Relaxed structures: Sn3SiO8

In Sn3SiO8, every O atom was replaced by S or Se. Each began in the structure of Sn3SiO8, and the atoms and the lattice relaxed within its symmetry.

Sn3SiO8 (Immm), relaxed in PBE (GPAW) (doubtful: the result may have an error that comes from the set-up or the analysis):
{"group": "Immm", "cell": {"a": 6.196, "b": 6.627, "c": 6.64}, "sites": [["O", "4i", 0, 0, 0.2066], ["O", "4j", 0, 0.5, 0.3012], ["O", "8n", 0.2207, 0.1821, 0.5], ["Si", "2c", 0, 0, 0.5], ["Sn", "2d", 0, 0.5, 0], ["Sn", "4e", 0.2496, 0.5, 0.5]]}
